Computed properties of Pb2ZnSe2Te (I4/mmm)

This crystal was built from Pb2SnSe2Te (I4/mmm; itself made from PbSe by substitution) by replacing Sn by Zn.

Structure relaxed by r2SCAN in the program VASP. Relaxed separately: PBEsol (VASP) and the machine-learned potential PET-MAD-S 1.6.

Computing times, on virtual CPUs of a shared Intel Xeon server
Method | k-points | One run
r2SCAN (VASP) | 9×9×9 | not given
r2SCAN (GPAW) | 9×9×9 | 13 min on 8 CPUs
PBEsol (VASP) | 9×9×9 | not given
SCAN (VASP) | 9×9×9 | not given
HSE06 (VASP) | 5×5×5 | not given
PET-MAD-S 1.6 | n/a | under 1 s on 1 CPU
One run is the wall time to compute the 6-atom cell from scratch, at fixed geometry with those k-points, plus any analysis of its bands, orbitals and charges, which differs between methods.

A machine-learned potential finds that this structure, once disturbed, distorts and gains at least 48 meV per atom. The density of states is a broadened average over interpolated bands, and can be 20% or more from the value at the Fermi level itself.

{"space_group": "I4/mmm (No. 139)", "abc_angstrom": [4.294, 4.294, 17.983], "angles": [90, 90, 90], "sites": [["Se", "4e", 0, 0, 0.355], ["Zn", "2b", 0, 0, 0.5], ["Te", "2a", 0, 0, 0], ["Pb", "4e", 0, 0, 0.1684]]}

Formation energy (eV/atom): r2SCAN gives −0.493, PBEsol gives −0.372, PET-MAD-S 1.6 gives −0.500
Volume per atom (Å³): r2SCAN gives 27.64, PBEsol gives 26.50, PET-MAD-S 1.6 gives 27.70
Bulk modulus (GPa): PBEsol gives 52, PET-MAD-S 1.6 gives 45
Density of states at E_F (states/eV per atom): r2SCAN gives 0.09, PBEsol gives 0.11
Shear modulus (GPa): PBEsol gives 20, PET-MAD-S 1.6 gives 16
Highest phonon at Γ (cm⁻¹): PBEsol gives 156, PET-MAD-S 1.6 gives 147

It has no band gap in r2SCAN, and the states at the Fermi level are mainly Se p and Te p.

At 0 K, PBEsol finds it unstable, with imaginary vibration at the zone centre (down to 64i cm⁻¹).